Relaxed structures: ReSSe

In ReSSe, every Re atom was replaced by Mo or Pt. Each began in the structure of ReSSe, and the atoms and the lattice relaxed within its symmetry.

ReSSe (P63mc), unstable to distortion according to a learned potential, relaxed in optB88-vdW (CP2K):
{"group": "P6_3mc", "cell": {"a": 3.224, "c": 12.799}, "sites": [["Re", "2b", "1/3", "2/3", 0.7583], ["S", "2b", "1/3", "2/3", 0.3745], ["Se", "2b", "1/3", "2/3", 0.1171]]}

MoSSe (P63mc), relaxed in PBE+D3(BJ) (VASP):
{"group": "P6_3mc", "cell": {"a": 3.212, "c": 12.368}, "sites": [["Mo", "2b", "1/3", "2/3", 0.755], ["S", "2b", "1/3", "2/3", 0.3786], ["Se", "2b", "1/3", "2/3", 0.1164]]}

PtSSe (P63mc), unstable to distortion according to a learned potential, relaxed in PBE+D3(BJ) (VASP):
{"group": "P6_3mc", "cell": {"a": 3.486, "c": 10.68}, "sites": [["Pt", "2b", "1/3", "2/3", 0.756], ["S", "2b", "1/3", "2/3", 0.3861], ["Se", "2b", "1/3", "2/3", 0.1079]]}

PtSSe (P63mc), unstable to distortion according to a learned potential, relaxed in optB88-vdW (CP2K):
{"group": "P6_3mc", "cell": {"a": 3.545, "c": 11.172}, "sites": [["Pt", "2b", "1/3", "2/3", 0.7576], ["S", "2b", "1/3", "2/3", 0.3803], ["Se", "2b", "1/3", "2/3", 0.1121]]}
